Trigonal Zr2TaSiC4 from first principles

The starting structure is that of SiC (P6_3mc), with 1/2 of the Si replaced by Zr and 1/4 of the Si replaced by Ta in one ordered arrangement.

r2SCAN: meta-GGA DFT (our DFT code), gave the structure
HSE06: hybrid DFT (our DFT code), relaxed for itself
PBEsol: plane-wave DFT (our DFT code), relaxed for itself
RPA@r2SCAN: random-phase approximation (VASP), at the r2SCAN geometry

Computing times, on virtual CPUs of a shared AMD EPYC server
Method | k-points | One run
r2SCAN (our DFT code) | 12×12×3 | 51 s on 1 CPU
r2SCAN (VASP) | 12×12×3 | not given
PBEsol (our DFT code) | 12×12×3 | 24 s on 1 CPU
SCAN (VASP) | 12×12×3 | not given
HSE06 (our DFT code) | 10×10×3 | 56 s on 4 CPUs
HSE12s (our DFT code) | 10×10×3 | 63 s on 4 CPUs
RPA@r2SCAN (VASP) | n/a | not given
One run is the wall time to compute the 8-atom cell from scratch, at fixed geometry with those k-points, plus any analysis of its bands, orbitals and charges, which differs between methods. The RPA's time for a cell covers about twenty starts of its program, on the primitive cell and several k-meshes, which count as one run.

The formation energy's elemental references include diamond-cubic C. The RPA's numerical error is about 5 meV per atom in a crystal with a clear gap and 15 in one without, or at times three times that, so it doesn't resolve smaller differences. HSE06 tends to make a metal's bands too wide and its moments too large, so a GGA is often nearer to measurement. The density of states is a broadened average over interpolated bands, and can be 20% or more from the value at the Fermi level itself.

Property | r2SCAN | HSE06 | PBEsol | RPA@r2SCAN
Formation energy (eV/atom) | −0.185 | −0.094 | −0.031 | −0.076
Volume per atom (Å³) | 14.31 | 14.19 | 14.04 | n/a
Bulk modulus (GPa) | 169 | 173 | 170 | n/a
Density of states at E_F (states/eV per atom) | 0.38 | 0.37 | 0.39 | n/a
Shear modulus (GPa) | 57 | 59 | 51 | n/a
Debye temperature from elasticity (K) | 412 | 418 | 388 | n/a
Highest phonon at Γ (cm⁻¹) | n/a | 756 | 753 | n/a

It has no band gap in r2SCAN, and the states at the Fermi level are mainly Zr d and Ta d. It has none in HSE06 or HSE12s either.

At 0 K, PBEsol finds no imaginary vibration at the zone centre.

Trigonal, P3m1 (No. 156), with a = 3.406 Å, c = 11.391 Å
C 1a (0, 0, 0.7704), 1c (2/3, 1/3, 0.2265), 1b (1/3, 2/3, 0.4990), 1b (1/3, 2/3, 0.0094)
Si 1b (1/3, 2/3, 0.1822)
Zr 1c (2/3, 1/3, 0.4292), 1b (1/3, 2/3, 0.6916)
Ta 1a (0, 0, 0.9437)